Relaxed structures: Pb2ZrTiO6

Biaxial strain was applied to Pb2ZrTiO6 in the (010) plane. Positive strain is tensile. Indices refer to the conventional cell of the ordered crystal (Pmm2). On the tetragonal axes of the simpler crystal in which Ti and Zr aren't told apart, (010) is of the type {100}. The atoms and the rest of the lattice relaxed, so that the only stress is the imposed one.

Pb2ZrTiO6 (Pmm2), -1% biaxial strain in the (010) plane, relaxed in PBE (GPAW):
{"group": "Pmm2", "cell": {"a": 3.982, "b": 8.027, "c": 4.423}, "sites": [["O", "1a", 0, 0, 0.5161], ["O", "1b", 0, 0.5, 0.5522], ["O", "1c", 0.5, 0, 0.0236], ["O", "1d", 0.5, 0.5, 0.0091], ["O", "2g", 0, 0.2396, 0.0219], ["Pb", "2h", 0.5, 0.2421, 0.672], ["Ti", "1a", 0, 0, 0.1189], ["Zr", "1b", 0, 0.5, 0.1124]]}

Pb2ZrTiO6 (Pmm2), +1% biaxial strain in the (010) plane, relaxed in PBE (GPAW):
{"group": "Pmm2", "cell": {"a": 4.062, "b": 7.917, "c": 4.512}, "sites": [["O", "1a", 0, 0, 0.5079], ["O", "1b", 0, 0.5, 0.5448], ["O", "1c", 0.5, 0, 0.0248], ["O", "1d", 0.5, 0.5, 0.0164], ["O", "2g", 0, 0.2395, 0.0143], ["Pb", "2h", 0.5, 0.2424, 0.6804], ["Ti", "1a", 0, 0, 0.1207], ["Zr", "1b", 0, 0.5, 0.1161]]}

Pb2ZrTiO6 (Pmm2), +2% biaxial strain in the (010) plane, relaxed in PBE (GPAW):
{"group": "Pmm2", "cell": {"a": 4.102, "b": 7.865, "c": 4.557}, "sites": [["O", "1a", 0, 0, 0.504], ["O", "1b", 0, 0.5, 0.541], ["O", "1c", 0.5, 0, 0.0254], ["O", "1d", 0.5, 0.5, 0.0194], ["O", "2g", 0, 0.2395, 0.0108], ["Pb", "2h", 0.5, 0.2426, 0.6846], ["Ti", "1a", 0, 0, 0.1215], ["Zr", "1b", 0, 0.5, 0.1179]]}

Pb2ZrTiO6 (Pmm2), +2% biaxial strain in the (010) plane, other dimensions held, relaxed in PBE (GPAW):
{"group": "Pmm2", "cell": {"a": 4.102, "b": 7.971, "c": 4.557}, "sites": [["O", "1a", 0, 0, 0.5017], ["O", "1b", 0, 0.5, 0.5388], ["O", "1c", 0.5, 0, 0.0228], ["O", "1d", 0.5, 0.5, 0.0174], ["O", "2g", 0, 0.2395, 0.0136], ["Pb", "2h", 0.5, 0.2425, 0.6878], ["Ti", "1a", 0, 0, 0.1201], ["Zr", "1b", 0, 0.5, 0.1164]]}
